Relaxed structures: Zr2Ta2C3Si

In Zr2Ta2C3Si, every Ta atom was replaced by V or Mo. Each began in the structure of Zr2Ta2C3Si, and the atoms and the lattice relaxed within its symmetry.

Zr2Ta2C3Si (Imm2), relaxed in PBEsol:
{"group": "Imm2", "cell": {"a": 4.719, "b": 4.747, "c": 9.413}, "sites": [["C", "2a", 0, 0, 0.755], ["C", "2b", 0, 0.5, 0.0018], ["C", "2b", 0, 0.5, 0.4936], ["Si", "2a", 0, 0, 0.2447], ["Ta", "2a", 0, 0, 0.9801], ["Ta", "2b", 0, 0.5, 0.2547], ["Zr", "2a", 0, 0, 0.5177], ["Zr", "2b", 0, 0.5, 0.7524]]}

Zr2V2C3Si (Imm2), unstable to distortion according to a learned potential, relaxed in PBEsol:
{"group": "Imm2", "cell": {"a": 4.577, "b": 4.659, "c": 9.181}, "sites": [["C", "2a", 0, 0, 0.2386], ["C", "2b", 0, 0.5, 0.0118], ["C", "2b", 0, 0.5, 0.4959], ["Si", "2a", 0, 0, 0.7709], ["V", "2a", 0, 0, 0.0272], ["V", "2b", 0, 0.5, 0.232], ["Zr", "2a", 0, 0, 0.4825], ["Zr", "2b", 0, 0.5, 0.7411]]}

Zr2Mo2C3Si (Imm2), unstable to distortion according to a learned potential, relaxed in PBEsol:
{"group": "Imm2", "cell": {"a": 4.607, "b": 4.666, "c": 9.531}, "sites": [["C", "2a", 0, 0, 0.2447], ["C", "2b", 0, 0.5, 0.0039], ["C", "2b", 0, 0.5, 0.5061], ["Mo", "2a", 0, 0, 0.0265], ["Mo", "2b", 0, 0.5, 0.2227], ["Si", "2a", 0, 0, 0.7699], ["Zr", "2a", 0, 0, 0.4826], ["Zr", "2b", 0, 0.5, 0.7436]]}

Zr2V2C3Si (Imm2), held on the lattice of Zr2Ta2C3Si, relaxed in r2SCAN:
{"group": "Imm2", "cell": {"a": 4.758, "b": 4.782, "c": 9.482}, "sites": [["C", "2a", 0, 0, 0.7635], ["C", "2b", 0, 0.5, 0.484], ["C", "2b", 0, 0.5, 0.9975], ["Si", "2a", 0, 0, 0.2289], ["V", "2a", 0, 0, 0.9706], ["V", "2b", 0, 0.5, 0.2758], ["Zr", "2a", 0, 0, 0.5187], ["Zr", "2b", 0, 0.5, 0.761]]}

Zr2V2C3Si (Imm2), held on the lattice of Zr2Ta2C3Si, relaxed in PBEsol:
{"group": "Imm2", "cell": {"a": 4.719, "b": 4.747, "c": 9.413}, "sites": [["C", "2a", 0, 0, 0.7625], ["C", "2b", 0, 0.5, 0.0001], ["C", "2b", 0, 0.5, 0.4862], ["Si", "2a", 0, 0, 0.2284], ["V", "2a", 0, 0, 0.9703], ["V", "2b", 0, 0.5, 0.2736], ["Zr", "2a", 0, 0, 0.5185], ["Zr", "2b", 0, 0.5, 0.7604]]}
